Relaxed structures: In6P3As2Sb

In In6P3As2Sb, one As atom in 6 was replaced by Ge or Te. All runs used one cell of 36 atoms, in which the atoms and the lattice relaxed.

In6P3As2Sb (P1), relaxed in r2SCAN:
36
Lattice="4.0827 -3.0411 8.1461 -2.7164 6.0767 8.1542 -6.8025 -9.1204 0.0129" pbc="T T T"
As -2.727 -4.049 1.329
In -0.62 0.57 1.936
P -5.427 -7.096 2.692
In -3.53 -2.621 3.394
Sb -1.359 -1.027 4.078
In -5.99 -5.662 4.775
In 0.811 -2.621 4.764
P -4.095 -10.136 5.479
P -4.094 -4.057 5.477
In -2.098 -5.511 6.221
In -2.097 0.568 6.22
As -6.794 -7.091 6.84
As 0.008 -4.05 6.829
As -6.792 -1.011 6.838
In -4.731 -8.591 7.469
In -4.729 -2.512 7.467
P -2.719 -7.094 8.157
P -2.718 -1.014 8.156
P -2.717 5.065 8.154
In -0.708 -8.59 8.848
In -0.707 -2.511 8.846
In -0.706 3.569 8.845
As -5.444 -4.051 9.485
As 1.357 -1.01 9.474
In -3.339 -5.513 10.094
In -3.337 0.567 10.092
P -1.343 -4.058 10.836
P -1.342 2.022 10.834
In -6.247 -2.624 11.55
In 0.554 0.417 11.538
Sb -4.078 -7.109 12.235
Sb -4.077 -1.029 12.234
In -1.907 -2.624 12.92
P -0.01 -1.018 13.622
In -4.816 -5.514 14.377
In -0.646 0.527 15.612

In6P3As2Sb (P1), relaxed in PBEsol:
36
Lattice="4.062 -3.031 8.0977 -2.7153 6.0538 8.111 -6.7821 -9.0884 0.0205" pbc="T T T"
As -2.719 -4.035 1.326
In -0.616 0.569 1.925
P -5.411 -7.072 2.681
In -3.526 -2.613 3.382
Sb -1.359 -1.025 4.057
In 0.807 -2.613 4.735
In -5.973 -5.644 4.753
P -4.09 -10.101 5.454
P -4.088 -4.044 5.452
In -2.102 -5.491 6.192
In -2.101 0.567 6.189
As 0 -4.036 6.79
As -6.779 -1.009 6.806
As 0.001 2.021 6.788
In -4.721 -8.561 7.432
In -4.719 -2.503 7.43
P -2.719 -7.071 8.115
P -2.717 -1.013 8.113
P -2.715 5.044 8.111
In -0.718 -8.559 8.802
In -0.716 -2.502 8.8
In -0.714 3.556 8.797
As -5.435 -4.039 9.44
As 1.345 -1.008 9.422
In -3.335 -5.493 10.04
In -3.333 0.565 10.038
P -1.348 -4.045 10.777
P -1.346 2.013 10.774
In -6.242 -2.617 11.495
In 0.538 0.413 11.477
Sb -4.077 -7.087 12.173
Sb -4.076 -1.029 12.17
In -1.91 -2.617 12.848
P -0.024 -1.017 13.547
In -4.819 -5.495 14.305
In -0.656 0.524 15.525

In6P3As2Sb (started in P1), relaxed in HSE06:
{"group": "C2", "cell": {"a": 13.591, "b": 6.073, "c": 8.596, "beta": 108.5}, "sites": [["As", "4c", 0.1679, 0.3342, 0.8374], ["In", "4c", 0.0019, 0.0935, 0.2375], ["In", "4c", 0.1648, 0.5871, 0.0851], ["In", "4c", 0.1763, 0.5694, 0.5843], ["P", "2a", 0, 0.8337, 0], ["P", "4c", 0.1668, 0.3332, 0.3292], ["Sb", "2b", 0, 0.8316, 0.5]]}

Ge substituting for As in In6P3As2Sb (P1), 1 in 6, relaxed in r2SCAN:
36
Lattice="4.0884 -3.0504 8.1652 -2.7226 6.0406 8.1541 -6.8145 -9.0937 0.0345" pbc="T T T"
As -2.75 -4.043 1.334
In -0.613 0.558 1.944
P -5.44 -7.075 2.731
In -3.557 -2.629 3.412
Sb -1.378 -1.034 4.085
In -6.003 -5.65 4.817
In 0.796 -2.625 4.769
P -4.12 -10.126 5.501
P -4.092 -4.063 5.501
In -2.102 -5.527 6.244
In -2.114 0.562 6.236
As 0.009 -4.058 6.834
Ge -6.795 -1.033 6.833
As 0.007 2.009 6.841
In -4.736 -8.58 7.495
In -4.758 -2.491 7.49
P -2.734 5.024 8.149
P -2.721 -7.093 8.191
P -2.705 -1.032 8.172
In -0.716 -8.635 8.858
In -0.695 -2.519 8.857
In -0.711 3.555 8.858
As -5.444 -4.062 9.516
As 1.377 -1.024 9.488
In -3.342 -5.519 10.136
In -3.352 0.552 10.097
P -1.34 -4.057 10.838
P -1.345 1.995 10.841
In -6.26 -2.639 11.585
In 0.556 0.399 11.552
Sb -4.064 -1.056 12.238
Sb -4.083 -7.103 12.288
In -1.91 -2.685 12.973
P -0.009 -1.036 13.625
In -4.821 -5.486 14.449
In -0.656 0.477 15.633

Ge substituting for As in In6P3As2Sb (P1), 1 in 6, relaxed in PBEsol:
36
Lattice="4.0681 -3.0367 8.1261 -2.7088 6.0079 8.1128 -6.7811 -9.0479 0.0365" pbc="T T T"
As -2.738 -4.022 1.329
In -0.605 0.553 1.935
P -5.411 -7.039 2.719
In -3.543 -2.617 3.399
Sb -1.373 -1.029 4.065
In 0.792 -2.613 4.743
In -5.972 -5.624 4.794
P -4.1 -10.076 5.476
P -4.073 -4.043 5.477
In -2.095 -5.502 6.214
In -2.107 0.558 6.207
As 0.007 -4.039 6.799
Ge -6.763 -1.03 6.799
As 0.005 1.997 6.808
In -4.71 -8.538 7.46
In -4.732 -2.48 7.455
P -2.693 -1.03 8.132
P -2.721 4.995 8.106
P -2.706 -7.061 8.153
In -0.715 -8.593 8.818
In -0.692 -2.507 8.814
In -0.709 3.537 8.816
As 1.374 -1.022 9.442
As -5.414 -4.042 9.471
In -3.334 0.549 10.047
In -3.323 -5.496 10.089
P -1.333 -4.038 10.785
P -1.337 1.983 10.786
In -6.229 -2.627 11.532
In 0.553 0.395 11.497
Sb -4.063 -7.07 12.232
Sb -4.041 -1.054 12.177
In -1.898 -2.676 12.907
P -0.012 -1.034 13.558
In -4.802 -5.463 14.381
In -0.652 0.471 15.556

Ge substituting for As in In6P3As2Sb (P1), 1 in 6, relaxed in HSE06:
36
Lattice="4.0724 -3.024 8.1284 -2.7398 6.0682 8.1611 -6.825 -9.1018 0.0206" pbc="T T T"
As -2.751 -4.049 1.34
In -0.612 0.565 1.941
P -5.458 -7.07 2.716
In -3.557 -2.619 3.4
Sb -1.387 -1.02 4.081
In 0.789 -2.611 4.747
In -6.024 -5.634 4.787
P -4.144 -10.114 5.47
P -4.11 -4.053 5.48
In -2.119 -5.514 6.213
In -2.119 0.579 6.226
As -0.01 -4.044 6.81
Ge -6.837 -1.008 6.84
As -6.835 -7.062 6.851
In -4.758 -8.56 7.459
In -4.771 -2.475 7.451
P -2.756 -7.062 8.165
P -2.728 -1.011 8.158
P -2.757 5.048 8.16
In -0.742 -8.596 8.812
In -0.714 -2.499 8.827
In -0.731 3.58 8.849
As -5.486 -4.024 9.492
As 1.351 -0.997 9.462
In -3.372 -5.479 10.096
In -3.367 0.57 10.085
P -1.368 -4.028 10.811
P -1.372 2.026 10.833
In 0.537 0.434 11.523
In -6.296 -2.604 11.564
Sb -4.13 -7.065 12.241
Sb -4.1 -1.031 12.232
In -1.918 -2.642 12.935
P -0.036 -0.993 13.598
In -4.862 -5.459 14.403
In -0.684 0.521 15.605

Te substituting for As in In6P3As2Sb (P1), 1 in 6, relaxed in r2SCAN:
36
Lattice="4.0803 -3.0073 8.2083 -2.7195 6.1401 8.2678 -6.8842 -9.2104 -0.0154" pbc="T T T"
As -2.757 -4.073 1.341
In -0.631 0.579 1.961
P -5.529 -7.165 2.743
In -3.54 -2.633 3.423
Sb -1.39 -1.007 4.12
In 0.784 -2.622 4.778
In -6.044 -5.725 4.854
P -4.23 -10.178 5.489
P -4.126 -4.101 5.498
In -2.112 -5.539 6.271
In -2.099 0.593 6.282
As -0.023 -4.04 6.863
Te -6.866 -1.013 6.912
As -0.001 2.069 6.926
In -4.806 -8.645 7.528
In -4.581 -2.64 7.581
P -2.819 -7.084 8.225
P -2.719 -0.973 8.247
P -2.762 5.1 8.294
In -0.698 -2.495 8.898
In -0.716 3.609 8.949
In -0.837 -8.496 9.088
As -5.544 -4.064 9.584
As 1.34 -0.967 9.567
In -3.412 -5.498 10.184
In -3.357 0.595 10.205
P -1.375 -4.056 10.881
P -1.372 2.08 10.955
In 0.557 0.489 11.632
In -6.31 -2.623 11.665
Sb -4.139 -7.132 12.321
Sb -4.148 -0.991 12.355
In -1.852 -2.477 12.855
P -0.007 -0.93 13.746
In -5.085 -5.642 14.456
In -0.688 0.581 15.768

Te substituting for As in In6P3As2Sb (P1), 1 in 6, relaxed in PBEsol:
36
Lattice="4.0545 -2.991 8.1657 -2.7054 6.1061 8.2261 -6.854 -9.1674 -0.0112" pbc="T T T"
As -2.742 -4.055 1.335
In -0.625 0.574 1.951
P -5.505 -7.133 2.732
In -3.526 -2.625 3.408
Sb -1.386 -1.004 4.099
In -6.016 -5.701 4.83
In 0.781 -2.61 4.752
P -4.219 -10.127 5.464
P -4.111 -4.082 5.471
In -2.109 -5.513 6.244
In -2.092 0.586 6.252
As -0.03 -4.018 6.827
Te -6.838 -1.01 6.877
As -0.005 2.058 6.888
In -4.787 -8.604 7.493
In -4.567 -2.625 7.542
P -2.814 -7.052 8.184
P -2.71 -0.971 8.207
P -2.749 5.07 8.253
In -0.701 -2.484 8.856
In -0.715 3.589 8.904
In -0.839 -8.457 9.041
As -5.523 -4.046 9.537
As 1.33 -0.961 9.52
In -3.399 -5.473 10.133
In -3.339 0.585 10.157
P -1.374 -4.039 10.825
P -1.367 2.067 10.899
In -6.284 -2.616 11.611
In 0.55 0.484 11.578
Sb -4.125 -7.099 12.259
Sb -4.134 -0.991 12.297
In -1.848 -2.471 12.794
P -0.013 -0.927 13.679
In -5.065 -5.617 14.387
In -0.688 0.577 15.688

Te substituting for As in In6P3As2Sb (P1), 1 in 6, relaxed in HSE06:
36
Lattice="4.0918 -3.0549 8.2094 -2.7461 6.109 8.2312 -6.8413 -9.1666 0.0232" pbc="T T T"
As -2.734 -4.059 1.354
In -0.639 0.574 1.957
P -5.485 -7.142 2.771
In -3.542 -2.627 3.433
Sb -1.377 -1.019 4.115
In 0.79 -2.639 4.783
In -6.03 -5.705 4.867
P -4.17 -10.171 5.523
P -4.101 -4.1 5.506
In -2.099 -5.547 6.287
In -2.114 0.57 6.273
As 0.006 -4.065 6.869
Te -6.843 -1.009 6.905
As -0.004 2.035 6.903
In -4.773 -8.643 7.549
In -4.576 -2.649 7.581
P -2.782 -7.098 8.238
P -2.71 -1 8.239
P -2.774 5.071 8.262
In -0.699 -2.528 8.901
In -0.744 3.566 8.926
In -0.813 -8.517 9.116
As -5.516 -4.074 9.588
As 1.351 -1.009 9.555
In -3.389 -5.516 10.19
In -3.365 0.572 10.185
P -1.35 -4.087 10.887
P -1.37 2.036 10.935
In 0.546 0.437 11.62
In -6.309 -2.64 11.664
Sb -4.099 -7.148 12.332
Sb -4.136 -1.019 12.337
In -1.853 -2.513 12.848
P 0.003 -0.99 13.73
In -5.062 -5.67 14.466
In -0.691 0.517 15.743
